Crystal record: Hg4MgSe4Te (Imm2)

This crystal was modelled from Hg4ZnSe4Te (Imm2; itself made from HgSe by substitution) by replacing Zn by Mg.

Structure relaxed by r2SCAN in the program VASP. Also run on that structure: the hybrid HSE06 (VASP). Relaxed separately: PBEsol (VASP).

Computing times, on virtual CPUs of a shared Intel Xeon server
Method | k-points | One run
r2SCAN (VASP) | 6×6×6 | 4.9 min on 8 CPUs
PBEsol (VASP) | 6×6×6 | 4.1 min on 1 CPU
HSE06 (VASP) | 3×3×3 | 2.1 min on 16 CPUs
HSEsol (VASP) | 3×3×3 | 2.1 min on 16 CPUs
One run is the wall time to compute the 10-atom cell from scratch, at fixed geometry with those k-points, plus any analysis of its bands, orbitals and charges, which differs between methods.

Spin-orbit coupling is left out of the properties listed below, though the crystal holds Hg and Te.

The crystal is orthorhombic (Imm2). Its primitive cell in JSON:
{"lattice_angstrom": [[0.0, 4.4302, 0.0], [4.4276, 0.0, 0.0], [-2.2138, 2.2151, -15.4241]], "species": ["Mg", "Se", "Se", "Se", "Se", "Te", "Hg", "Hg", "Hg", "Hg"], "fractional": [[0.193, 0.807, 0.614], [0.9518, 0.5482, 0.0965], [0.3531, 0.1469, 0.2938], [0.1496, 0.3504, 0.7008], [0.5504, 0.9496, 0.8993], [0.747, 0.753, 0.506], [0.0007, 0.9993, 0.9986], [0.4021, 0.5979, 0.1957], [0.803, 0.197, 0.3939], [0.5993, 0.4007, 0.8015]]}

Mg has 2 Se at 2.59 and 2 Te at 2.77 Å.

At 0 K, the machine-learned potential PET-OMat-S+D3(BJ) finds no imaginary vibration in a supercell of 40 atoms.

Property | Method and value
Band gap (eV) | r2SCAN gives 0.00, HSE06 gives 0.34, PBEsol gives 0.00
Formation energy (eV/atom) | r2SCAN gives −0.427, PBEsol gives −0.345
Volume per atom (Å³) | r2SCAN gives 30.26, PBEsol gives 29.66

It has no band gap in r2SCAN.